Relaxed structures: BaPbTi2O6

In BaPbTi2O6, every Ba atom was replaced by Ca or Sn. Each began in the structure of BaPbTi2O6, and the atoms and the lattice relaxed within its symmetry.

CaPbTi2O6 (Amm2), unstable to distortion according to a learned potential, relaxed in r2SCAN (VASP):
{"group": "Amm2", "cell": {"a": 7.77, "b": 5.529, "c": 5.617}, "sites": [["Ca", "2a", 0, 0, 0.036], ["O", "2a", 0, 0, 0.4712], ["O", "2b", 0.5, 0, 0.4704], ["O", "8f", 0.239, 0.2453, 0.2257], ["Pb", "2b", 0.5, 0, 0.0384], ["Ti", "4c", 0.2445, 0, 0.5116]]}

CaPbTi2O6 (Amm2), unstable to distortion according to a learned potential, relaxed in PBEsol (VASP):
{"group": "Amm2", "cell": {"a": 7.731, "b": 5.504, "c": 5.6}, "sites": [["Ca", "2a", 0, 0, 0.0414], ["O", "2a", 0, 0, 0.4695], ["O", "2b", 0.5, 0, 0.4699], ["O", "8f", 0.2393, 0.2444, 0.2252], ["Pb", "2b", 0.5, 0, 0.0363], ["Ti", "4c", 0.2449, 0, 0.5121]]}

SnPbTi2O6 (Amm2), unstable to distortion according to a learned potential, relaxed in PBEsol (VASP):
{"group": "Amm2", "cell": {"a": 7.73, "b": 5.589, "c": 5.738}, "sites": [["O", "2a", 0, 0, 0.4555], ["O", "2b", 0.5, 0, 0.4649], ["O", "8f", 0.2486, 0.2437, 0.2181], ["Pb", "2b", 0.5, 0, 0.0389], ["Sn", "2a", 0, 0, 0.0724], ["Ti", "4c", 0.2502, 0, 0.5191]]}
